Relaxed structures: InGa3As2Sb2

The amount of N in InGa3As2Sb2 was varied, by putting it in place of one As atom (next to 3 Ga and 1 In) in cells of 32 and 16 atoms. In each cell the atoms and the lattice relaxed.

N substituting for As (next to 3 Ga and 1 In) in InGa3As2Sb2 (R3m), 12.5% N, relaxed in PBE (VASP):
{"group": "R3m", "cell": {"a": 8.538, "c": 41.769}, "sites": [["As", "3a", 0, 0, 0.0622], ["As", "9b", 0.001, 0.5005, 0.8145], ["As", "9b", 0.1697, 0.3394, 0.3964], ["Ga", "3a", 0, 0, 0.0035], ["Ga", "3a", 0, 0, 0.2459], ["Ga", "3a", 0, 0, 0.4948], ["Ga", "9b", 0.0027, 0.5013, 0.2503], ["Ga", "9b", 0.0523, 0.5262, 0.4944], ["Ga", "9b", 0.1673, 0.3346, 0.3371], ["In", "3a", 0, 0, 0.7577], ["In", "9b", 0.1676, 0.3352, 0.0846], ["N", "3a", 0, 0, 0.8125], ["Sb", "3a", 0, 0, 0.3124], ["Sb", "3a", 0, 0, 0.5598], ["Sb", "9b", 0.0095, 0.5048, 0.5593], ["Sb", "9b", 0.1667, 0.3334, 0.6472]]}
